Relaxed structures: ScTe

Films of ScTe with (11-20) faces were cut to different thicknesses. Each has the bulk's composition, and bare surfaces. The in-plane lattice was held at the bulk's, and all atoms relaxed.

The (11-20) surface of ScTe (P63/mmc), 6.1 Å film, relaxed in r2SCAN:
12
Lattice="6.8542 0 0 0 7.2111 0 0 0 17.0424" pbc="T T F"
Te 5.141 1.303 6.329
Te 1.714 5.908 6.329
Sc 0 3.606 6.728
Sc 3.427 3.606 6.728
Sc 0 0 8.521
Sc 3.427 0 8.521
Te 1.714 2.301 8.521
Te 5.141 4.91 8.521
Sc 0 3.606 10.314
Sc 3.427 3.606 10.314
Te 5.141 1.303 10.714
Te 1.714 5.908 10.714

The (11-20) surface of ScTe (P63/mmc), 6.1 Å film, relaxed in PBEsol:
12
Lattice="6.9612 0 0 0 6.9882 0 0 0 17.0424" pbc="T T F"
Te 5.221 1.234 6.382
Te 1.74 5.754 6.382
Sc 0 3.494 6.765
Sc 3.481 3.494 6.765
Sc 0 0 8.521
Sc 3.481 0 8.521
Te 1.74 2.242 8.521
Te 5.221 4.746 8.521
Sc 0 3.494 10.278
Sc 3.481 3.494 10.278
Te 5.221 1.234 10.66
Te 1.74 5.754 10.66

The (11-20) surface of ScTe (P63/mmc), 10.1 Å film, relaxed in r2SCAN:
20
Lattice="6.8542 0 0 0 7.2111 0 0 0 21.0847" pbc="T T F"
Te 5.141 1.34 6.213
Te 1.714 5.871 6.213
Sc 0 3.606 6.749
Sc 3.427 3.606 6.749
Sc 0 0 8.264
Sc 3.427 0 8.264
Te 1.714 2.325 8.563
Te 5.141 4.886 8.563
Te 5.141 1.172 10.542
Sc 0 3.606 10.542
Sc 3.427 3.606 10.542
Te 1.714 6.039 10.542
Te 1.714 2.325 12.522
Te 5.141 4.886 12.522
Sc 0 0 12.821
Sc 3.427 0 12.821
Sc 0 3.606 14.335
Sc 3.427 3.606 14.335
Te 5.141 1.34 14.872
Te 1.714 5.871 14.872

The (11-20) surface of ScTe (P63/mmc), 10.1 Å film, relaxed in PBEsol:
20
Lattice="6.9612 0 0 0 6.9882 0 0 0 21.0847" pbc="T T F"
Te 5.221 1.278 6.331
Te 1.74 5.71 6.331
Sc 0 3.494 6.865
Sc 3.481 3.494 6.865
Sc 0 0 8.369
Sc 3.481 0 8.369
Te 1.74 2.257 8.629
Te 5.221 4.731 8.629
Te 5.221 1.135 10.542
Sc 0 3.494 10.542
Sc 3.481 3.494 10.542
Te 1.74 5.854 10.542
Te 1.74 2.257 12.455
Te 5.221 4.731 12.455
Sc 0 0 12.716
Sc 3.481 0 12.716
Sc 0 3.494 14.22
Sc 3.481 3.494 14.22
Te 5.221 1.278 14.753
Te 1.74 5.71 14.753

The (11-20) surface of ScTe (P63/mmc), 14.1 Å film, relaxed in r2SCAN:
28
Lattice="6.8542 0 0 0 7.2111 0 0 0 25.1271" pbc="T T F"
Te 5.141 1.346 6.123
Te 1.714 5.865 6.123
Sc 0 3.606 6.684
Sc 3.427 3.606 6.684
Sc 0 0 8.177
Sc 3.427 0 8.177
Te 1.714 2.337 8.52
Te 5.141 4.874 8.52
Te 5.141 1.178 10.432
Te 1.714 6.034 10.432
Sc 0 3.606 10.503
Sc 3.427 3.606 10.503
Sc 0 0 12.564
Sc 3.427 0 12.564
Te 1.714 2.395 12.564
Te 5.141 4.817 12.564
Sc 0 3.606 14.624
Sc 3.427 3.606 14.624
Te 5.141 1.178 14.695
Te 1.714 6.034 14.695
Te 1.714 2.337 16.607
Te 5.141 4.874 16.607
Sc 0 0 16.95
Sc 3.427 0 16.95
Sc 0 3.606 18.443
Sc 3.427 3.606 18.443
Te 5.141 1.346 19.004
Te 1.714 5.865 19.004

The (11-20) surface of ScTe (P63/mmc), 14.1 Å film, relaxed in PBEsol:
28
Lattice="6.9612 0 0 0 6.9882 0 0 0 25.1271" pbc="T T F"
Te 5.221 1.287 6.305
Te 1.74 5.702 6.305
Sc 0 3.494 6.863
Sc 3.481 3.494 6.863
Sc 0 0 8.341
Sc 3.481 0 8.341
Te 1.74 2.267 8.651
Te 5.221 4.721 8.651
Te 5.221 1.137 10.498
Te 1.74 5.851 10.498
Sc 0 3.494 10.571
Sc 3.481 3.494 10.571
Sc 0 0 12.564
Sc 3.481 0 12.564
Te 1.74 2.317 12.564
Te 5.221 4.672 12.564
Te 5.221 1.137 14.629
Sc 0 3.494 14.556
Sc 3.481 3.494 14.556
Te 1.74 5.851 14.629
Te 1.74 2.267 16.476
Te 5.221 4.721 16.476
Sc 0 0 16.786
Sc 3.481 0 16.786
Sc 0 3.494 18.264
Sc 3.481 3.494 18.264
Te 5.221 1.287 18.822
Te 1.74 5.702 18.822

The (11-20) surface of ScTe (P63/mmc), 18.2 Å film, relaxed in r2SCAN:
36
Lattice="6.8542 0 0 0 7.2111 0 0 0 29.1695" pbc="T T F"
Te 5.141 1.351 6.061
Te 1.714 5.86 6.061
Sc 0 3.606 6.639
Sc 3.427 3.606 6.639
Sc 0 0 8.105
Sc 3.427 0 8.105
Te 1.714 2.335 8.471
Te 5.141 4.876 8.471
Te 5.141 1.178 10.365
Te 1.714 6.033 10.365
Sc 0 3.606 10.459
Sc 3.427 3.606 10.459
Sc 0 0 12.497
Sc 3.427 0 12.497
Te 1.714 2.398 12.525
Te 5.141 4.814 12.525
Te 5.141 1.198 14.585
Sc 0 3.606 14.585
Sc 3.427 3.606 14.585
Te 1.714 6.013 14.585
Te 1.714 2.398 16.645
Te 5.141 4.814 16.645
Sc 0 0 16.673
Sc 3.427 0 16.673
Sc 0 3.606 18.711
Sc 3.427 3.606 18.711
Te 5.141 1.178 18.804
Te 1.714 6.033 18.804
Te 1.714 2.335 20.698
Te 5.141 4.876 20.698
Sc 0 0 21.065
Sc 3.427 0 21.065
Sc 0 3.606 22.531
Sc 3.427 3.606 22.531
Te 5.141 1.351 23.108
Te 1.714 5.86 23.108

The (11-20) surface of ScTe (P63/mmc), 18.2 Å film, relaxed in PBEsol:
36
Lattice="6.9612 0 0 0 6.9882 0 0 0 29.1695" pbc="T T F"
Te 5.221 1.292 6.304
Te 1.74 5.697 6.304
Sc 0 3.494 6.88
Sc 3.481 3.494 6.88
Sc 0 0 8.333
Sc 3.481 0 8.333
Te 1.74 2.265 8.666
Te 5.221 4.723 8.666
Te 5.221 1.142 10.487
Te 1.74 5.847 10.487
Sc 0 3.494 10.592
Sc 3.481 3.494 10.592
Sc 0 0 12.543
Sc 3.481 0 12.543
Te 1.74 2.322 12.589
Te 5.221 4.667 12.589
Te 5.221 1.156 14.585
Sc 0 3.494 14.585
Sc 3.481 3.494 14.585
Te 1.74 5.832 14.585
Sc 0 0 16.626
Sc 3.481 0 16.626
Te 1.74 2.322 16.581
Te 5.221 4.667 16.581
Sc 0 3.494 18.578
Sc 3.481 3.494 18.578
Te 5.221 1.142 18.682
Te 1.74 5.847 18.682
Te 1.74 2.265 20.503
Te 5.221 4.723 20.503
Sc 0 0 20.836
Sc 3.481 0 20.836
Sc 0 3.494 22.289
Sc 3.481 3.494 22.289
Te 5.221 1.292 22.865
Te 1.74 5.697 22.865
